Crystal record: Pb2BiTaO6 (Pmm2)

The starting structure is that of PbTiO3 (P4mm), with Ti replaced by equal parts of Bi and Ta in one ordered arrangement.

We optimised the atoms and lattice with plane-wave rev-vdW-DF2 in VASP, keeping the symmetry. We then ran the hybrid PBE0@PBE (GPAW) and LAK (VASP) on the result.

Computing times, on virtual CPUs of a shared server
Method | k-points | One run
rev-vdW-DF2 (VASP) | 8×4×6 | not given
LAK (VASP) | 8×4×6 | not given
PBE0@PBE (GPAW) | 4×2×3 | 4 min on 4 CPUs
One run is the wall time to compute the 10-atom cell from scratch, at fixed geometry with those k-points, plus any analysis of its bands, orbitals and charges, which differs between methods.

A machine-learned potential finds that this structure, once disturbed, distorts and gains at least 38 meV per atom. The PBE0@PBE k-mesh misses a band edge, which was reached by a step of 0.25 eV along the rev-vdW-DF2 bands. Spin-orbit coupling is left out of the properties listed below, though the crystal holds Bi and Pb.

Property | Method and value
Band gap (eV) | rev-vdW-DF2 gives 1.34, PBE0@PBE gives 3.03, LAK gives 1.72
Formation energy (eV/atom) | rev-vdW-DF2 gives −1.852
Volume per atom (Å³) | rev-vdW-DF2 gives 16.96

In rev-vdW-DF2 the gap is indirect; the valence edge is mainly O p.

The crystal is orthorhombic (Pmm2). Its primitive cell in fractional coordinates:
a, b, c = 3.942, 7.973, 5.396 Å; α, β, γ = 90°, 90°, 90°
O 0.5 0.7723 0.5444
O 0 0 0.4846
O 0.5 0 0.0704
O 0.5 0.2277 0.5444
O 0 0.5 0.5675
O 0.5 0.5 0.956
Ta 0.5 0 0.4073
Pb 0 0.7292 0.8364
Pb 0 0.2708 0.8364
Bi 0.5 0.5 0.3722

Ta has 5 O at 1.82 to 2.01 Å; Bi has 5 O at 2.23 to 2.36 Å; Pb has 6 O at 2.33 to 2.88 Å.